Monoclinic LuScTaNbO8 from first principles

LuScTaNbO8 was derived from ScTaO4 (P2/c) by replacing 50% of the Ta by Nb in an ordered pattern, then replacing 50% of the Sc by Lu in an ordered pattern.

How was it computed?
PBE: plane-wave DFT (our DFT code), gave the structure
PBE0: hybrid DFT (our DFT code), at the PBE geometry
MACE-MPA-0: machine-learned potential, relaxed for itself

Computing times, on virtual CPUs of a shared Intel Xeon (Granite Rapids) server
Method | k-points | One run
PBE (our DFT code) | 5×4×5 | 2.1 min on 1 CPU
mBJ (VASP) | 5×4×5 | not given
PBE0 (our DFT code) | 3×3×3 | 4.8 min on 1 CPU
MACE-MPA-0 | n/a | under 1 s on 1 CPU
One run is the wall time to compute the 12-atom cell from scratch, at fixed geometry with those k-points, plus any analysis of its bands, orbitals and charges, which differs between methods.

What does the calculation predict?
Property | Method and value
Band gap (eV) | PBE gives 3.67, PBE0 gives 6.04
Formation energy (eV/atom) | PBE gives −3.138, MACE-MPA-0 gives −3.328
Volume per atom (Å³) | PBE gives 12.33, MACE-MPA-0 gives 12.38
Bulk modulus (GPa) | PBE gives 157, MACE-MPA-0 gives 153

In PBE the gap is direct; the valence edge is mainly O p; the conduction edge is mainly Nb d.

What is known of its stability?
At 0 K, PBE finds no imaginary vibration at the zone centre. Its PBE energy of mixing from Sc2TaNbO8 and Lu2TaNbO8 in the P2 structure is +7 meV/atom.

Where are the atoms?
The crystal is monoclinic (P2). Its primitive cell in extended XYZ format, in Å:
12
Lattice="4.9341 0 -0.0303 0 5.7752 0 -0.1611 0 5.1952" pbc="T T T"
O 0.948 5.195 2.298
O 1.231 2.185 2.11
O 3.906 5.195 0.269
O 3.553 3.532 3.132
O 3.622 2.185 0.457
O 0.949 0.607 4.894
O 1.14 3.532 4.631
O 3.743 0.607 2.869
Lu 2.427 3.988 1.284
Sc 2.346 1.821 3.881
Nb -0.04 1.051 1.299
Ta -0.121 4.754 3.896